Relaxed structures: Co4GeSi3

In Co4GeSi3, every Co atom was replaced by Ni or Pd. Each began in the structure of Co4GeSi3, and the atoms and the lattice relaxed within its symmetry.

Pd4GeSi3 (R3), held on the lattice of Co4GeSi3, relaxed in PBE (VASP):
{"group": "R3", "cell": {"a": 6.323, "c": 7.803}, "sites": [["Ge", "3a", 0, 0, 0.1513], ["Pd", "3a", 0, 0, 0.8395], ["Pd", "9b", 0.101, 0.7015, 0.0548], ["Si", "9b", 0.0376, 0.2702, 0.615]]}
